Relaxed structures: Rb2NaMnO4

In Rb2NaMnO4, one O atom in 16 (site 1 of 3) was replaced by N or S. All runs used one cell of 32 atoms, in which the atoms and the lattice relaxed.

N substituting for O (site 1 of 3) in Rb2NaMnO4 (P21/m), 1 in 16, spin-polarized, relaxed in HSE06:
32
Lattice="-6.0146 6.016 0.0343 -6.0146 -6.016 0.0343 5.655 0 7.8246" pbc="T T T"
Na -9.729 -1.519 0.316
Na -3.715 -1.489 0.281
Rb -5.415 -4.512 1.331
O -2.013 -2.846 1.345
O -2.01 -0.145 1.343
O -8.025 -2.863 1.377
O -8.027 -0.162 1.379
Rb -5.345 1.504 1.366
O -5.644 -1.511 1.561
O -5.644 4.519 1.561
Mn -7.26 -1.512 2.039
Mn -1.245 -1.496 2.004
O -7.403 -1.514 3.703
O -1.389 -1.494 3.669
Rb -1.963 -4.512 3.792
Rb -2.054 1.504 3.797
Rb -4.347 -1.506 4.116
Rb -4.347 4.514 4.116
O -4.976 1.504 4.223
N 1.024 1.504 4.278
Mn 0.841 1.504 5.836
Mn -5.115 1.504 5.887
O -0.715 -4.512 6.332
O -0.755 1.504 6.353
Rb -1.005 -1.506 6.505
O -4.351 0.154 6.549
O 1.668 0.162 6.507
O 1.668 2.846 6.507
O -4.351 2.854 6.549
Rb -1.005 4.514 6.505
Na 3.333 1.504 7.532
Na -2.672 1.504 7.631

N substituting for O (site 1 of 3) in Rb2NaMnO4 (P21/m), 1 in 16, spin-polarized, relaxed in PBEsol:
32
Lattice="-5.978 5.9468 0.0296 -5.978 -5.9468 0.0296 5.6263 0 7.7492" pbc="T T T"
Na -9.642 -1.498 0.324
Na -3.664 -1.475 0.294
Rb -5.407 -4.46 1.307
O -1.989 -2.838 1.336
O -1.989 -0.122 1.336
Rb -5.354 1.487 1.336
O -7.967 -2.851 1.366
O -7.967 -0.135 1.366
O -5.575 -1.493 1.549
O -5.575 4.466 1.549
Mn -7.198 -1.493 2.037
Mn -1.22 -1.48 2.008
Rb -1.972 -4.46 3.747
O -7.343 -1.491 3.712
O -1.365 -1.482 3.682
Rb -2.04 1.487 3.755
Rb -4.31 -1.502 4.071
O -4.955 1.487 4.123
Rb -4.31 4.475 4.071
N 1.007 1.487 4.175
Mn -5.098 1.487 5.796
Mn 0.829 1.487 5.755
O -0.742 -4.46 6.255
O -0.777 1.487 6.277
O 1.649 0.137 6.437
O 1.649 2.836 6.437
Rb -0.952 -1.485 6.456
O -4.332 0.128 6.468
O -4.332 2.846 6.468
Rb -0.952 4.459 6.456
Na -2.68 1.487 7.532
Na 3.299 1.487 7.452

N substituting for O (site 1 of 3) in Rb2NaMnO4 (P21/m), 1 in 16, spin-polarized, relaxed in r2SCAN:
32
Lattice="-5.9382 5.9661 0.0157 -5.9382 -5.9661 0.0157 5.6073 0 7.8282" pbc="T T T"
Na -9.607 -1.506 0.268
Na -3.669 -1.478 0.252
Rb -5.301 -4.475 1.323
O -7.973 -2.858 1.378
O -2.043 -2.841 1.367
O -7.981 -0.142 1.382
O -2.035 -0.125 1.362
Rb -5.237 1.492 1.358
O -5.575 -1.494 1.496
O -5.575 4.477 1.496
Mn -7.185 -1.499 2.021
Mn -1.247 -1.485 2.006
O -7.276 -1.502 3.7
O -1.338 -1.482 3.685
Rb -1.939 -4.475 3.813
Rb -2.019 1.492 3.819
Rb -4.277 -1.497 4.057
Rb -4.277 4.48 4.057
O -4.92 1.492 4.172
N 1.006 1.492 4.24
Mn 0.876 1.492 5.818
Mn -5.01 1.492 5.851
O -0.682 -4.475 6.358
O -0.713 1.492 6.387
Rb -1.009 -1.492 6.485
O -4.222 0.133 6.494
O 1.722 0.145 6.475
O -4.222 2.85 6.494
O 1.722 2.838 6.475
Rb -1.009 4.475 6.485
Na -2.615 1.492 7.627
Na 3.325 1.492 7.554

N substituting for O (site 1 of 3) in Rb2NaMnO4 (P21/m), 1 in 16, spin-polarized, relaxed in r2SCAN+rVV10:
32
Lattice="-5.8646 5.9077 0.0039 -5.8646 -5.9077 0.0039 5.5534 0 7.8067" pbc="T T T"
Na -9.501 -1.492 0.229
Na -3.637 -1.461 0.225
Rb -5.192 -4.431 1.316
O -2.073 -2.824 1.393
O -5.525 -1.476 1.446
O -7.938 -0.13 1.397
O -2.06 -0.111 1.385
Rb -5.128 1.477 1.354
O -2.06 3.065 1.385
O -5.525 4.43 1.446
Mn -7.12 -1.484 2.009
Mn -1.256 -1.47 2.005
O -7.166 -1.489 3.688
O -1.301 -1.465 3.684
Rb -1.915 -4.431 3.831
Rb -1.989 1.477 3.835
Rb -4.214 -1.482 3.996
Rb -4.214 4.436 3.996
O -4.862 1.477 4.128
N 0.99 1.477 4.205
Mn -4.909 1.477 5.807
Mn 0.905 1.477 5.785
O -0.64 -4.431 6.362
O -4.091 -3.086 6.417
Rb -1.027 -1.478 6.446
O -4.102 0.12 6.426
O 1.773 0.133 6.413
O -0.667 1.477 6.395
O -4.102 2.834 6.426
Rb -1.027 4.432 6.446
Na 3.314 1.477 7.548
Na -2.555 1.477 7.609

S substituting for O (site 1 of 3) in Rb2NaMnO4 (P21/m), 1 in 16, spin-polarized, relaxed in HSE06:
32
Lattice="-6.0995 6.0691 0.0711 -6.0995 -6.0691 0.0711 5.6876 0 7.9941" pbc="T T T"
Na -3.765 -1.56 0.394
Na -9.864 -1.475 0.465
Rb -5.57 -4.552 1.228
O -1.969 -2.86 1.313
O -2.002 -0.158 1.338
O -8.101 -2.876 1.409
O -8.068 -0.175 1.385
Rb -5.472 1.517 1.505
O -5.712 -1.525 1.654
O -5.712 4.56 1.654
Mn -1.24 -1.508 2.02
Mn -7.339 -1.526 2.091
O -7.539 -1.5 3.749
O -1.439 -1.534 3.677
Rb -2.089 1.517 3.827
Rb -7.951 1.517 3.852
Rb -4.43 -1.396 4.223
S 1.104 1.517 4.174
Rb -4.43 4.431 4.223
O -5.036 1.517 4.431
Mn -5.249 1.517 6.093
Mn 0.775 1.517 6.272
O -0.787 -4.552 6.436
O -0.869 1.517 6.535
Rb -1.036 -1.514 6.668
Rb -1.036 4.549 6.668
O -4.52 0.165 6.789
O -4.52 2.869 6.789
O 1.505 0.159 6.899
O 1.505 2.876 6.899
Na 3.352 1.517 7.745
Na -2.775 1.517 7.845

S substituting for O (site 1 of 3) in Rb2NaMnO4 (P21/m), 1 in 16, spin-polarized, relaxed in PBEsol:
32
Lattice="-6.0664 6.0012 0.0712 -6.0664 -6.0012 0.0712 5.6554 0 7.8817" pbc="T T T"
Na -3.718 -1.544 0.407
Na -9.785 -1.457 0.478
Rb -5.579 -4.501 1.182
O -1.984 -0.134 1.329
O -8.051 -2.867 1.4
O -8.003 -0.151 1.375
O -8.003 3.152 1.375
Rb -5.471 1.5 1.465
O -5.645 -1.517 1.652
O -5.645 4.518 1.652
Mn -1.214 -1.487 2.024
Mn -7.28 -1.514 2.095
O -1.421 -1.514 3.692
O -7.487 -1.486 3.763
Rb -7.926 1.5 3.788
Rb -2.09 1.5 3.773
S 1.077 1.5 4.065
Rb -4.394 -1.389 4.19
Rb -4.394 4.389 4.19
O -5.023 1.5 4.307
Mn -5.243 1.5 5.978
Mn 0.756 1.5 6.149
O -0.823 -4.501 6.327
O -0.898 1.5 6.424
Rb -1.003 -1.497 6.592
Rb -1.003 4.497 6.592
O -4.511 0.141 6.689
O -4.511 2.859 6.689
O 1.492 0.128 6.779
O 1.492 2.872 6.779
Na 3.306 1.5 7.608
Na -2.788 1.5 7.718

S substituting for O (site 1 of 3) in Rb2NaMnO4 (P21/m), 1 in 16, spin-polarized, relaxed in r2SCAN:
32
Lattice="-6.0363 6.0292 0.0568 -6.0363 -6.0292 0.0568 5.6471 0 7.9664" pbc="T T T"
Na -3.718 -1.551 0.373
Na -9.755 -1.464 0.43
Rb -5.504 -4.522 1.189
O -1.966 -2.855 1.318
O -8.054 -2.877 1.414
O -8.003 -0.16 1.374
O -2.018 -0.138 1.357
Rb -5.38 1.507 1.474
O -5.638 -1.529 1.612
O -5.638 4.544 1.612
Mn -1.23 -1.493 2.023
Mn -7.266 -1.521 2.08
O -1.398 -1.528 3.697
O -7.434 -1.486 3.753
Rb -7.857 1.507 3.813
Rb -2.095 1.507 3.831
S 1.074 1.507 4.122
Rb -4.358 -1.385 4.185
Rb -4.358 4.399 4.185
O -4.987 1.507 4.362
Mn -5.177 1.507 6.036
Mn 0.798 1.507 6.219
O -0.783 -4.522 6.414
O -0.849 1.507 6.53
Rb -1.033 -1.497 6.628
Rb -1.033 4.512 6.628
O -4.431 0.148 6.729
O -4.431 2.866 6.729
O 1.542 0.139 6.845
O 1.542 2.875 6.845
Na 3.332 1.507 7.718
Na -2.737 1.507 7.81

S substituting for O (site 1 of 3) in Rb2NaMnO4 (P21/m), 1 in 16, spin-polarized, relaxed in r2SCAN+rVV10:
32
Lattice="-5.9716 5.9781 0.0442 -5.9716 -5.9781 0.0442 5.6028 0 7.9247" pbc="T T T"
Na -9.648 -1.452 0.398
Na -3.676 -1.538 0.354
Rb -5.429 -4.484 1.157
O -1.964 -2.838 1.326
O -7.995 -2.865 1.416
O -7.935 -0.151 1.37
O -2.024 -0.124 1.372
Rb -5.293 1.495 1.454
O -5.574 -1.523 1.577
O -5.574 4.512 1.577
Mn -1.221 -1.478 2.024
Mn -7.193 -1.511 2.068
O -7.336 -1.471 3.743
O -1.365 -1.518 3.699
Rb -7.775 1.495 3.783
Rb -2.089 1.495 3.83
Rb -4.29 -1.377 4.139
S 1.048 1.495 4.066
Rb -4.29 4.366 4.139
O -4.935 1.495 4.296
Mn -5.103 1.495 5.971
Mn 0.819 1.495 6.162
O -0.767 -4.484 6.377
O -0.822 1.495 6.503
Rb -1.033 -1.482 6.579
Rb -1.033 4.471 6.579
O -4.347 0.138 6.655
O -4.347 2.851 6.655
O 1.575 0.125 6.77
O 1.575 2.864 6.77
Na 3.316 1.495 7.682
Na -2.693 1.495 7.762
